Crystal record: LaRhSb (P-62m)

LaRhSb was built from LaRhSn (P-62m) by replacing Sn by Sb.

How was it computed?
VASP relaxed the cell in PBEsol, with PBE PAW potentials (Rh_pv, Sb, La), a 450 eV cutoff, Gaussian smearing of 0.1 eV. That geometry also served for r2SCAN (VASP). A copy was also relaxed with the machine-learned potential MACE-MPA-0.

Computing times, on virtual CPUs of a shared server
Method | k-points | One run
PBEsol (VASP) | 5×5×7 | 3.2 min on 1 CPU
r2SCAN (VASP) | 5×5×7 | 3 min on 2 CPUs
MACE-MPA-0 | n/a | under 1 s on 1 CPU
One run is the wall time to compute the 9-atom cell from scratch, at fixed geometry with those k-points, plus any analysis of its bands, orbitals and charges, which differs between methods.

The density of states is a broadened average over interpolated bands, and can be 20% or more from the value at the Fermi level itself.

Where are the atoms?
The crystal is hexagonal (P-62m). Its primitive cell in JSON:
{"lattice_angstrom": [[3.7511, -6.4971, 0.0], [3.7511, 6.4971, 0.0], [0.0, 0.0, 4.1178]], "species": ["Rh", "Rh", "Rh", "Sb", "Sb", "Sb", "La", "La", "La"], "fractional": [[0.3333, 0.6667, 0.5], [0.6667, 0.3333, 0.5], [0.0, 0.0, 0.0], [0.744, 0.744, 0.5], [0.0, 0.256, 0.5], [0.256, 0.0, 0.5], [0.0, 0.5902, 0.0], [0.4098, 0.4098, 0.0], [0.5902, 0.0, 0.0]]}

What does the calculation predict?
Property | PBEsol | MACE-MPA-0 | r2SCAN
Formation energy (eV/atom) | −0.974 | −0.971 | n/a
Volume per atom (Å³) | 22.30 | 23.29 | n/a
Bulk modulus (GPa) | n/a | 90 | n/a
Density of states within 0.4 eV of E_F (states/eV per atom) | 0.46 | n/a | 0.42

It has no band gap in PBEsol. PBEsol in the program GPAW has no result, as it didn't converge within the allowed steps. LDA in the program GPAW has no result, as it didn't converge within the allowed steps.

What is known of its stability?
At 0 K, MACE-MPA-0 finds no imaginary vibration in a supercell of 18 atoms.